Relaxed structures: K2NiPbN6O12

In K2NiPbN6O12, one N atom in 12 was replaced by C, P or Se. All runs used one cell of 44 atoms, in which the atoms and the lattice relaxed.

K2NiPbN6O12 (Fm-3), spin-polarized, relaxed in HSE06:
{"group": "Fm-3", "cell": {"a": 10.676}, "sites": [["K", "8c", 0.25, 0.25, 0.25], ["N", "24e", 0, 0, 0.3033], ["Ni", "4b", 0, 0, 0.5], ["O", "48h", 0, 0.0988, 0.2437], ["Pb", "4a", 0, 0, 0]]}

K2NiPbN6O12 (Fm-3), spin-polarized, relaxed in PBEsol:
{"group": "Fm-3", "cell": {"a": 10.497}, "sites": [["K", "8c", 0.25, 0.25, 0.25], ["N", "24e", 0, 0, 0.3052], ["Ni", "4b", 0, 0, 0.5], ["O", "48h", 0, 0.2439, 0.1017], ["Pb", "4a", 0, 0, 0]]}

K2NiPbN6O12 (Fm-3), spin-polarized, relaxed in r2SCAN+rVV10:
{"group": "Fm-3", "cell": {"a": 10.43}, "sites": [["K", "8c", 0.25, 0.25, 0.25], ["N", "24e", 0, 0, 0.3039], ["Ni", "4b", 0, 0, 0.5], ["O", "48h", 0, 0.2424, 0.1023], ["Pb", "4a", 0, 0, 0]]}

C substituting for N in K2NiPbN6O12 (Fm-3), 1 in 12, spin-polarized, relaxed in HSE06:
{"group": "Cmm2", "cell": {"a": 10.631, "b": 10.668, "c": 10.638}, "sites": [["C", "2a", 0, 0, 0.699], ["K", "4c", 0.25, 0.25, 0.2522], ["K", "4c", 0.25, 0.25, 0.7494], ["N", "2a", 0, 0, 0.2992], ["N", "2b", 0, 0.5, 0.198], ["N", "2b", 0, 0.5, 0.8042], ["N", "4d", 0.1945, 0, 0.5043], ["N", "4d", 0.1972, 0.5, 0.0008], ["N", "4e", 0, 0.1957, 0.4976], ["N", "4e", 0, 0.303, 0.0019], ["Ni", "2a", 0, 0, 0.502], ["Ni", "2b", 0, 0.5, 0.0013], ["O", "4d", 0.2415, 0, 0.0994], ["O", "4d", 0.2439, 0.5, 0.6023], ["O", "4d", 0.2442, 0, 0.9012], ["O", "4d", 0.2474, 0.5, 0.4042], ["O", "4e", 0, 0.0985, 0.2386], ["O", "4e", 0, 0.1058, 0.7419], ["O", "4e", 0, 0.4011, 0.7444], ["O", "4e", 0, 0.4011, 0.2578], ["O", "8f", 0.0992, 0.2554, 0.4971], ["O", "8f", 0.0992, 0.2434, 0.0028], ["Pb", "2a", 0, 0, 0.0033], ["Pb", "2b", 0, 0.5, 0.5015]]}

C substituting for N in K2NiPbN6O12 (Fm-3), 1 in 12, spin-polarized, relaxed in PBEsol:
{"group": "Cmm2", "cell": {"a": 10.436, "b": 10.503, "c": 10.41}, "sites": [["C", "2a", 0, 0, 0.6931], ["K", "4c", 0.25, 0.25, 0.2497], ["K", "4c", 0.25, 0.25, 0.7513], ["N", "2a", 0, 0, 0.3024], ["N", "2b", 0, 0.5, 0.1966], ["N", "2b", 0, 0.5, 0.806], ["N", "4d", 0.1914, 0, 0.5058], ["N", "4d", 0.1953, 0.5, 0.0012], ["N", "4e", 0, 0.1945, 0.4973], ["N", "4e", 0, 0.3049, 0.0014], ["Ni", "2a", 0, 0, 0.502], ["Ni", "2b", 0, 0.5, 0.0017], ["O", "4d", 0.2417, 0, 0.1031], ["O", "4d", 0.2444, 0, 0.898], ["O", "4d", 0.245, 0.5, 0.607], ["O", "4d", 0.2492, 0.5, 0.402], ["O", "4e", 0, 0.1014, 0.24], ["O", "4e", 0, 0.1075, 0.7422], ["O", "4e", 0, 0.3983, 0.7443], ["O", "4e", 0, 0.3983, 0.2585], ["O", "8f", 0.1023, 0.2436, 0.0018], ["O", "8f", 0.1023, 0.2555, 0.4976], ["Pb", "2a", 0, 0, 0.9954], ["Pb", "2b", 0, 0.5, 0.5022]]}

C substituting for N in K2NiPbN6O12 (Fm-3), 1 in 12, spin-polarized, relaxed in r2SCAN:
{"group": "Cmm2", "cell": {"a": 10.478, "b": 10.521, "c": 10.442}, "sites": [["C", "2a", 0, 0, 0.6953], ["K", "4c", 0.25, 0.25, 0.2504], ["K", "4c", 0.25, 0.25, 0.7505], ["N", "2a", 0, 0, 0.302], ["N", "2b", 0, 0.5, 0.1971], ["N", "2b", 0, 0.5, 0.8048], ["N", "4d", 0.193, 0, 0.5054], ["N", "4d", 0.1961, 0.5, 0.0008], ["N", "4e", 0, 0.1946, 0.4983], ["N", "4e", 0, 0.3039, 0.0013], ["Ni", "2a", 0, 0, 0.5033], ["Ni", "2b", 0, 0.5, 0.0012], ["O", "4d", 0.2412, 0, 0.1023], ["O", "4d", 0.2433, 0.5, 0.6059], ["O", "4d", 0.2438, 0, 0.8981], ["O", "4d", 0.2482, 0.5, 0.402], ["O", "4e", 0, 0.101, 0.2398], ["O", "4e", 0, 0.1071, 0.7433], ["O", "4e", 0, 0.3986, 0.7433], ["O", "4e", 0, 0.3986, 0.2586], ["O", "8f", 0.1017, 0.2556, 0.4977], ["O", "8f", 0.1017, 0.2428, 0.0018], ["Pb", "2a", 0, 0, 0.9965], ["Pb", "2b", 0, 0.5, 0.5017]]}

C substituting for N in K2NiPbN6O12 (Fm-3), 1 in 12, spin-polarized, relaxed in r2SCAN+rVV10:
{"group": "Cmm2", "cell": {"a": 10.384, "b": 10.422, "c": 10.341}, "sites": [["C", "2a", 0, 0, 0.6955], ["K", "4c", 0.25, 0.25, 0.2501], ["K", "4c", 0.25, 0.25, 0.7507], ["N", "2a", 0, 0, 0.3022], ["N", "2b", 0, 0.5, 0.1975], ["N", "2b", 0, 0.5, 0.8044], ["N", "4d", 0.1935, 0, 0.5054], ["N", "4d", 0.1964, 0.5, 0.0009], ["N", "4e", 0, 0.195, 0.4984], ["N", "4e", 0, 0.3036, 0.0012], ["Ni", "2a", 0, 0, 0.503], ["Ni", "2b", 0, 0.5, 0.0012], ["O", "4d", 0.2404, 0, 0.1034], ["O", "4d", 0.2425, 0.5, 0.607], ["O", "4d", 0.2432, 0, 0.897], ["O", "4d", 0.2472, 0.5, 0.4008], ["O", "4e", 0, 0.1021, 0.2396], ["O", "4e", 0, 0.1081, 0.7444], ["O", "4e", 0, 0.3975, 0.7425], ["O", "4e", 0, 0.3976, 0.2595], ["O", "8f", 0.1028, 0.2563, 0.4979], ["O", "8f", 0.1028, 0.242, 0.0017], ["Pb", "2a", 0, 0, 0.9949], ["Pb", "2b", 0, 0.5, 0.5016]]}

P substituting for N in K2NiPbN6O12 (Fm-3), 1 in 12, spin-polarized, relaxed in HSE06:
{"group": "Cmm2", "cell": {"a": 10.647, "b": 10.736, "c": 10.888}, "sites": [["K", "4c", 0.25, 0.25, 0.2478], ["K", "4c", 0.25, 0.25, 0.769], ["N", "2a", 0, 0, 0.2949], ["N", "2b", 0, 0.5, 0.1986], ["N", "2b", 0, 0.5, 0.8066], ["N", "4d", 0.1963, 0, 0.4916], ["N", "4d", 0.1964, 0.5, 0.0025], ["N", "4e", 0, 0.1973, 0.4861], ["N", "4e", 0, 0.3042, 0.0058], ["Ni", "2a", 0, 0, 0.485], ["Ni", "2b", 0, 0.5, 0.0024], ["O", "4d", 0.238, 0.5, 0.3987], ["O", "4d", 0.2434, 0, 0.0991], ["O", "4d", 0.2439, 0, 0.9054], ["O", "4d", 0.2497, 0, 0.5922], ["O", "4e", 0, 0.0982, 0.2365], ["O", "4e", 0, 0.118, 0.7716], ["O", "4e", 0, 0.4018, 0.7482], ["O", "4e", 0, 0.4019, 0.2573], ["O", "8f", 0.0991, 0.245, 0.0082], ["O", "8f", 0.0991, 0.2564, 0.4886], ["P", "2a", 0, 0, 0.6996], ["Pb", "2a", 0, 0, 0.0031], ["Pb", "2b", 0, 0.5, 0.499]]}

P substituting for N in K2NiPbN6O12 (Fm-3), 1 in 12, spin-polarized, relaxed in PBEsol:
{"group": "Cmm2", "cell": {"a": 10.464, "b": 10.556, "c": 10.685}, "sites": [["K", "4c", 0.25, 0.25, 0.2462], ["K", "4c", 0.25, 0.25, 0.7669], ["N", "2a", 0, 0, 0.2959], ["N", "2b", 0, 0.5, 0.1975], ["N", "2b", 0, 0.5, 0.8086], ["N", "4d", 0.1941, 0, 0.4924], ["N", "4d", 0.1943, 0.5, 0.0027], ["N", "4e", 0, 0.1956, 0.4855], ["N", "4e", 0, 0.306, 0.0053], ["Ni", "2a", 0, 0, 0.4859], ["Ni", "2b", 0, 0.5, 0.003], ["O", "4d", 0.238, 0.5, 0.3971], ["O", "4d", 0.2437, 0, 0.1023], ["O", "4d", 0.2444, 0, 0.9025], ["O", "4d", 0.2488, 0, 0.5966], ["O", "4e", 0, 0.1011, 0.2357], ["O", "4e", 0, 0.1212, 0.7702], ["O", "4e", 0, 0.3989, 0.7485], ["O", "4e", 0, 0.399, 0.258], ["O", "8f", 0.102, 0.2451, 0.0077], ["O", "8f", 0.1021, 0.2561, 0.4901], ["P", "2a", 0, 0, 0.6955], ["Pb", "2a", 0, 0, 0.001], ["Pb", "2b", 0, 0.5, 0.5016]]}

P substituting for N in K2NiPbN6O12 (Fm-3), 1 in 12, spin-polarized, relaxed in r2SCAN:
{"group": "Cmm2", "cell": {"a": 10.506, "b": 10.584, "c": 10.721}, "sites": [["K", "4c", 0.25, 0.25, 0.2468], ["K", "4c", 0.25, 0.25, 0.7641], ["N", "2a", 0, 0, 0.2966], ["N", "2b", 0, 0.5, 0.1978], ["N", "2b", 0, 0.5, 0.807], ["N", "4d", 0.1954, 0.5, 0.0021], ["N", "4d", 0.1958, 0, 0.4913], ["N", "4e", 0, 0.1964, 0.4872], ["N", "4e", 0, 0.305, 0.0053], ["Ni", "2a", 0, 0, 0.4869], ["Ni", "2b", 0, 0.5, 0.0023], ["O", "4d", 0.238, 0.5, 0.3955], ["O", "4d", 0.2431, 0, 0.1013], ["O", "4d", 0.2435, 0, 0.9025], ["O", "4d", 0.2481, 0.5, 0.5942], ["O", "4e", 0, 0.1007, 0.2366], ["O", "4e", 0, 0.1205, 0.7719], ["O", "4e", 0, 0.3993, 0.747], ["O", "4e", 0, 0.3995, 0.2581], ["O", "8f", 0.1014, 0.2443, 0.0083], ["O", "8f", 0.1015, 0.2568, 0.4913], ["P", "2a", 0, 0, 0.6989], ["Pb", "2a", 0, 0, 0.0035], ["Pb", "2b", 0, 0.5, 0.5009]]}

P substituting for N in K2NiPbN6O12 (Fm-3), 1 in 12, spin-polarized, relaxed in r2SCAN+rVV10:
{"group": "Cmm2", "cell": {"a": 10.411, "b": 10.483, "c": 10.617}, "sites": [["K", "4c", 0.25, 0.25, 0.2465], ["K", "4c", 0.25, 0.25, 0.7618], ["N", "2a", 0, 0, 0.2963], ["N", "2b", 0, 0.5, 0.1982], ["N", "2b", 0, 0.5, 0.8066], ["N", "4d", 0.1956, 0.5, 0.0019], ["N", "4d", 0.1961, 0, 0.4913], ["N", "4e", 0, 0.1967, 0.4877], ["N", "4e", 0, 0.3047, 0.0052], ["Ni", "2a", 0, 0, 0.4869], ["Ni", "2b", 0, 0.5, 0.0022], ["O", "4d", 0.2374, 0.5, 0.3943], ["O", "4d", 0.2423, 0, 0.1022], ["O", "4d", 0.2428, 0, 0.9012], ["O", "4d", 0.2472, 0.5, 0.5952], ["O", "4e", 0, 0.1018, 0.2359], ["O", "4e", 0, 0.1219, 0.7726], ["O", "4e", 0, 0.3983, 0.7461], ["O", "4e", 0, 0.3984, 0.259], ["O", "8f", 0.1025, 0.2435, 0.0083], ["O", "8f", 0.1026, 0.2575, 0.4926], ["P", "2a", 0, 0, 0.6993], ["Pb", "2a", 0, 0, 0.0032], ["Pb", "2b", 0, 0.5, 0.5019]]}

Se substituting for N in K2NiPbN6O12 (Fm-3), 1 in 12, spin-polarized, relaxed in HSE06:
44
Lattice="-0.0502 -5.3962 -5.3971 0.1023 -5.3242 5.3247 -10.9498 0.0534 -0.1589" pbc="T T T"
Ni -5.332 -5.36 -5.451
Se -7.777 -5.084 -5.034
N -5.287 -5.421 -3.324
O -9.934 -5.258 -2.97
O -1.093 -5.351 -2.824
O -6.303 -5.626 -2.661
O -4.23 -5.257 -2.715
K -2.659 -2.748 -2.725
K -8.316 -2.32 -2.464
N -0.04 -5.337 -2.183
O -0.115 -8.088 -1.187
O -5.086 -7.956 -1.141
O -5.462 -2.676 -1.139
O -0.045 -2.608 -1.097
O -8.437 -9.373 -0.74
O -8.189 -4.244 -0.276
O -2.525 -9.697 -0.179
N -8.818 -5.305 -0.194
N -5.257 -8.599 -0.112
N -0.066 -7.465 -0.124
Pb -5.422 -5.356 -0.067
N -2.162 -5.353 -0.068
Ni -0.023 -5.368 -0.091
O -2.796 -4.297 -0.118
N -0.062 -3.266 -0.053
N -5.411 -2.059 -0.075
O -2.604 -1.084 -0.077
O -2.808 -6.399 0.002
O -8.174 -6.337 -0.031
O -8.424 -1.167 0.07
O -0.076 -8.114 0.921
O -5.471 -7.981 0.935
O -5.38 -2.708 0.969
O -0.131 -2.651 1.01
N -0.032 -5.394 2.01
K -8.411 -2.712 2.356
O -9.926 -5.337 2.484
O -4.304 -5.258 2.516
O -6.408 -5.386 2.591
K -2.628 -2.681 2.609
O -1.08 -5.392 2.656
N -5.335 -5.304 3.189
N -3.123 -5.347 5.23
Pb 0.058 -5.301 5.23

Se substituting for N in K2NiPbN6O12 (Fm-3), 1 in 12, spin-polarized, relaxed in PBEsol:
44
Lattice="-0.0653 -5.2862 -5.3119 0.1072 -5.2269 5.2521 -10.6961 0.0435 -0.1806" pbc="T T T"
Ni -5.247 -5.247 -5.372
Se -7.58 -5.008 -4.943
N -5.189 -5.328 -3.269
O -9.654 -5.184 -2.941
O -1.095 -5.246 -2.774
O -4.123 -5.132 -2.659
K -2.585 -2.677 -2.684
O -6.206 -5.573 -2.597
N -0.03 -5.245 -2.126
O -0.105 -7.933 -1.188
O -5.358 -2.59 -1.162
O -4.987 -7.829 -1.127
O -0.051 -2.565 -1.124
O -8.221 -9.168 -0.738
O -7.979 -4.153 -0.333
O -2.493 -9.467 -0.165
N -8.621 -5.219 -0.217
N -5.211 -8.48 -0.098
N -0.047 -7.303 -0.112
N -2.093 -5.252 -0.063
Ni -0.019 -5.264 -0.085
Pb -5.312 -5.239 -0.054
O -2.734 -4.183 -0.109
N -0.05 -3.223 -0.062
N -5.325 -1.97 -0.084
O -2.568 -1.089 -0.072
O -7.979 -6.258 0.004
O -2.744 -6.312 0.011
O -8.223 -1.204 -0.015
O -0.044 -7.958 0.947
O -5.436 -7.864 0.963
O -5.278 -2.628 0.972
O -0.112 -2.594 1.01
N -0.025 -5.283 1.956
K -8.19 -2.672 2.298
O -9.653 -5.227 2.418
O -6.305 -5.244 2.538
O -4.174 -5.158 2.48
O -1.086 -5.289 2.611
K -2.539 -2.631 2.581
K -8.027 -7.537 2.732
N -5.224 -5.19 3.151
Pb -10.586 -5.171 4.966
N -3.086 -5.239 5.162

Se substituting for N in K2NiPbN6O12 (Fm-3), 1 in 12, spin-polarized, relaxed in r2SCAN:
44
Lattice="-0.0629 -5.295 -5.3089 0.0928 -5.2612 5.2747 -10.7394 0.0316 -0.1631" pbc="T T T"
Ni -5.27 -5.267 -5.354
Se -7.624 -5.019 -4.947
N -5.207 -5.352 -3.246
O -9.722 -5.241 -2.927
O -1.114 -5.257 -2.775
K -2.641 -2.674 -2.69
O -6.22 -5.584 -2.567
O -4.133 -5.187 -2.643
N -0.051 -5.27 -2.128
O -0.13 -7.975 -1.162
O -5.042 -7.85 -1.096
O -5.367 -2.637 -1.144
O -0.063 -2.567 -1.118
O -8.248 -9.193 -0.699
O -8.015 -4.175 -0.289
N -8.654 -5.243 -0.188
O -2.51 -9.518 -0.116
N -5.211 -8.498 -0.057
N -0.054 -7.344 -0.09
Ni -0.026 -5.285 -0.073
O -2.759 -4.207 -0.069
N -0.059 -3.222 -0.056
N -5.336 -2.014 -0.069
O -2.564 -1.093 -0.079
O -8.008 -6.283 0.006
O -2.768 -6.334 0.01
Pb -5.342 -5.274 -0.032
N -2.118 -5.274 -0.044
O -8.258 -1.197 -0.03
O -0.04 -7.995 0.968
O -5.399 -7.876 1.007
O -5.31 -2.671 0.987
O -0.116 -2.591 1.013
N -0.032 -5.3 1.987
K -8.208 -2.672 2.319
O -9.704 -5.263 2.462
O -4.208 -5.213 2.516
O -6.336 -5.282 2.564
O -1.09 -5.307 2.644
K -2.575 -2.638 2.591
K -8.077 -7.603 2.732
N -5.26 -5.234 3.182
N -3.1 -5.282 5.194
Pb 0.069 -5.254 5.169

Se substituting for N in K2NiPbN6O12 (Fm-3), 1 in 12, spin-polarized, relaxed in r2SCAN+rVV10:
44
Lattice="-0.0645 -5.2321 -5.2471 0.0889 -5.2234 5.238 -10.6244 0.0264 -0.161" pbc="T T T"
Ni -5.219 -5.207 -5.285
Se -7.549 -4.964 -4.882
N -5.157 -5.298 -3.192
O -9.609 -5.189 -2.896
O -1.118 -5.207 -2.747
K -2.627 -2.632 -2.663
O -4.08 -5.15 -2.59
O -6.173 -5.523 -2.514
N -0.055 -5.221 -2.101
O -0.136 -7.908 -1.142
O -5.018 -7.77 -1.073
O -5.308 -2.626 -1.134
O -0.07 -2.536 -1.117
O -8.168 -9.09 -0.665
O -7.916 -4.129 -0.266
N -8.556 -5.199 -0.182
O -2.486 -9.414 -0.083
N -0.051 -7.276 -0.072
Ni -0.024 -5.232 -0.062
N -0.056 -3.186 -0.052
N -5.284 -2.002 -0.059
O -8.167 -1.204 -0.052
O -2.528 -1.092 -0.077
N -3.159 -0.02 -0.074
N -5.165 -8.416 -0.029
O -2.745 -6.286 0.016
O -7.913 -6.244 -0.004
Pb -5.293 -5.223 -0.013
N -2.098 -5.223 -0.033
O -2.74 -4.156 -0.047
O -0.033 -7.923 0.99
O -5.332 -7.794 1.04
O -5.262 -2.655 1
O -0.108 -2.553 1.016
N -0.03 -5.247 1.98
K -8.099 -2.644 2.309
O -9.585 -5.225 2.455
O -6.29 -5.235 2.549
O -4.16 -5.179 2.505
O -1.089 -5.255 2.638
K -2.555 -2.615 2.572
K -7.997 -7.566 2.692
N -5.214 -5.197 3.167
Pb 0.071 -5.219 5.129
